Relaxed structures: BaSrRuSnO6

In BaSrRuSnO6, every Sn atom was replaced by Ti, Hf or Pb. Each began in the structure of BaSrRuSnO6, and the atoms and the lattice relaxed within its symmetry.

BaSrRuSnO6 (I-4), spin-polarized, relaxed in PBE:
{"group": "I-4", "cell": {"a": 5.742, "c": 8.24}, "sites": [["Ba", "2c", 0, 0.5, 0.25], ["O", "4e", 0, 0, 0.258], ["O", "8g", 0.2024, 0.2931, 0.5105], ["Ru", "2b", 0, 0, 0.5], ["Sn", "2a", 0, 0, 0], ["Sr", "2d", 0, 0.5, 0.75]]}
